Relaxed structures: Cd3ZnSn2O8

In Cd3ZnSn2O8, every Zn atom was replaced by Mg or Cu. Each began in the structure of Cd3ZnSn2O8, and the atoms and the lattice relaxed within its symmetry.

Cd3ZnSn2O8 (Pm), relaxed in PBEsol (VASP):
{"group": "Pm", "cell": {"a": 5.469, "b": 3.171, "c": 9.914, "beta": 90.05}, "sites": [["Cd", "1b", 0.061, 0.5, 0.3154], ["Cd", "1b", 0.4455, 0.5, 0.8257], ["Cd", "1b", 0.9456, 0.5, 0.6752], ["O", "1a", 0.1382, 0, 0.8142], ["O", "1a", 0.3771, 0, 0.2959], ["O", "1a", 0.6365, 0, 0.6898], ["O", "1a", 0.8306, 0, 0.1929], ["O", "1b", 0.2407, 0.5, 0.0555], ["O", "1b", 0.263, 0.5, 0.5322], ["O", "1b", 0.7457, 0.5, 0.4588], ["O", "1b", 0.7576, 0.5, 0.9679], ["Sn", "1a", 0.5053, 0, 0.4931], ["Sn", "1a", 0.998, 0, 0.0072], ["Zn", "1b", 0.5553, 0.5, 0.1762]]}
